Relaxed structures: SrLa2Cu6

Films of SrLa2Cu6 with (10-10) faces were cut to different thicknesses. Each has the bulk's composition, and bare surfaces. Indices refer to the conventional cell of the ordered crystal (P6/mmm). On the hexagonal axes of the simpler crystal in which Sr and La aren't told apart, (10-10) is of the type {11-20}. The in-plane lattice was held at the bulk's, and all atoms relaxed.

The (10-10) surface of SrLa2Cu6 (P6/mmm), 6.4 Å film, relaxed in r2SCAN:
9
Lattice="7.4371 0 0 0 3.9469 0 0 0 17.2767" pbc="T T F"
Cu 2.487 1.973 6.553
Cu 4.951 1.973 6.553
La 0 0 6.664
Sr 3.719 0 8.638
Cu 1.22 1.973 8.638
Cu 6.217 1.973 8.638
La 0 0 10.612
Cu 2.487 1.973 10.723
Cu 4.951 1.973 10.723

The (10-10) surface of SrLa2Cu6 (P6/mmm), 6.4 Å film, relaxed in PBEsol:
9
Lattice="7.3809 0 0 0 3.8525 0 0 0 17.2767" pbc="T T F"
Cu 2.461 1.926 6.552
Cu 4.92 1.926 6.552
La 0 0 6.671
Sr 3.69 0 8.638
Cu 1.211 1.926 8.638
Cu 6.17 1.926 8.638
La 0 0 10.605
Cu 2.461 1.926 10.725
Cu 4.92 1.926 10.725

The (10-10) surface of SrLa2Cu6 (P6/mmm), 12.8 Å film, relaxed in r2SCAN:
18
Lattice="7.4371 0 0 0 3.9469 0 0 0 23.6538" pbc="T T F"
Cu 2.484 1.973 6.511
Cu 4.953 1.973 6.511
La 0 0 6.664
Sr 3.719 0 8.583
Cu 1.222 1.973 8.602
Cu 6.215 1.973 8.602
La 0 0 10.761
Cu 2.476 1.973 10.764
Cu 4.961 1.973 10.764
La 3.719 0 12.893
Cu 1.243 1.973 12.89
Cu 6.195 1.973 12.89
Sr 0 0 15.071
Cu 2.496 1.973 15.052
Cu 4.941 1.973 15.052
La 3.719 0 16.99
Cu 1.235 1.973 17.143
Cu 6.202 1.973 17.143

The (10-10) surface of SrLa2Cu6 (P6/mmm), 12.8 Å film, relaxed in PBEsol:
18
Lattice="7.3809 0 0 0 3.8525 0 0 0 23.6538" pbc="T T F"
Cu 2.457 1.926 6.527
Cu 4.924 1.926 6.527
La 0 0 6.69
Sr 3.69 0 8.598
Cu 1.214 1.926 8.624
Cu 6.167 1.926 8.624
La 0 0 10.767
Cu 2.456 1.926 10.771
Cu 4.925 1.926 10.771
La 3.69 0 12.887
Cu 1.234 1.926 12.883
Cu 6.147 1.926 12.883
Cu 2.477 1.926 15.03
Cu 4.904 1.926 15.03
Sr 0 0 15.055
La 3.69 0 16.963
Cu 1.233 1.926 17.127
Cu 6.148 1.926 17.127

The (10-10) surface of SrLa2Cu6 (P6/mmm), 19.1 Å film, relaxed in r2SCAN:
27
Lattice="7.4371 0 0 0 3.9469 0 0 0 30.0308" pbc="T T F"
Cu 2.48 1.973 6.465
Cu 4.957 1.973 6.465
La 0 0 6.605
Sr 3.719 0 8.537
Cu 1.223 1.973 8.559
Cu 6.214 1.973 8.559
La 0 0 10.721
Cu 2.477 1.973 10.72
Cu 4.96 1.973 10.72
Cu 1.25 1.973 12.848
Cu 6.187 1.973 12.848
La 3.719 0 12.861
Sr 0 0 15.015
Cu 2.498 1.973 15.015
Cu 4.939 1.973 15.015
La 3.719 0 17.17
Cu 1.25 1.973 17.183
Cu 6.187 1.973 17.183
La 0 0 19.31
Cu 2.477 1.973 19.311
Cu 4.96 1.973 19.311
Sr 3.719 0 21.494
Cu 1.223 1.973 21.472
Cu 6.214 1.973 21.472
La 0 0 23.426
Cu 2.48 1.973 23.566
Cu 4.957 1.973 23.566

The (10-10) surface of SrLa2Cu6 (P6/mmm), 19.1 Å film, relaxed in PBEsol:
27
Lattice="7.3809 0 0 0 3.8525 0 0 0 30.0308" pbc="T T F"
Cu 2.454 1.926 6.507
Cu 4.927 1.926 6.507
La 0 0 6.663
Sr 3.69 0 8.577
Cu 1.215 1.926 8.608
Cu 6.166 1.926 8.608
La 0 0 10.752
Cu 2.457 1.926 10.751
Cu 4.924 1.926 10.751
La 3.69 0 12.877
Cu 1.241 1.926 12.864
Cu 6.14 1.926 12.864
Sr 0 0 15.015
Cu 2.479 1.926 15.015
Cu 4.902 1.926 15.015
La 3.69 0 17.154
Cu 1.241 1.926 17.167
Cu 6.14 1.926 17.167
La 0 0 19.278
Cu 2.457 1.926 19.28
Cu 4.924 1.926 19.28
Cu 1.215 1.926 21.423
Cu 6.166 1.926 21.423
Sr 3.69 0 21.454
La 0 0 23.368
Cu 2.454 1.926 23.524
Cu 4.927 1.926 23.524
